Relaxed structures: HfSnSi2O8

In HfSnSi2O8, every Sn atom was replaced by Ge, Zr or Nb. Each began in the structure of HfSnSi2O8, and the atoms and the lattice relaxed within its symmetry.

HfGeSi2O8 (P2), relaxed in PBE (VASP):
{"group": "P2", "cell": {"a": 5.234, "b": 5.272, "c": 5.252, "beta": 118.74}, "sites": [["Ge", "1c", 0.5, 0.4836, 0], ["Hf", "1d", 0.5, 0.7558, 0.5], ["O", "2e", 0.1835, 0.0202, 0.3952], ["O", "2e", 0.1996, 0.2429, 0.9122], ["O", "2e", 0.271, 0.7603, 0.0549], ["O", "2e", 0.2791, 0.4796, 0.5868], ["Si", "1a", 0, 0.0066, 0], ["Si", "1b", 0, 0.248, 0.5]]}

HfGeSi2O8 (P2), held on the lattice of HfSnSi2O8, relaxed in r2SCAN (VASP):
{"group": "P2", "cell": {"a": 5.248, "b": 5.336, "c": 5.271, "beta": 117.48}, "sites": [["Ge", "1b", 0, 0.5216, 0.5], ["Hf", "1d", 0.5, 0.2388, 0.5], ["O", "2e", 0.0602, 0.2427, 0.2729], ["O", "2e", 0.0905, 0.7602, 0.8005], ["O", "2e", 0.3907, 0.9769, 0.1814], ["O", "2e", 0.4089, 0.5176, 0.7186], ["Si", "1a", 0, 0.9959, 0], ["Si", "1c", 0.5, 0.7488, 0]]}

HfGeSi2O8 (P2), held on the lattice of HfSnSi2O8, relaxed in PBE (VASP):
{"group": "P2", "cell": {"a": 5.323, "b": 5.386, "c": 5.324, "beta": 117.47}, "sites": [["Ge", "1c", 0.5, 0.477, 0], ["Hf", "1d", 0.5, 0.7609, 0.5], ["O", "2e", 0.1817, 0.0226, 0.3903], ["O", "2e", 0.1972, 0.2396, 0.906], ["O", "2e", 0.2737, 0.7594, 0.0639], ["O", "2e", 0.2824, 0.4829, 0.5922], ["Si", "1a", 0, 0.0029, 0], ["Si", "1b", 0, 0.2502, 0.5]]}
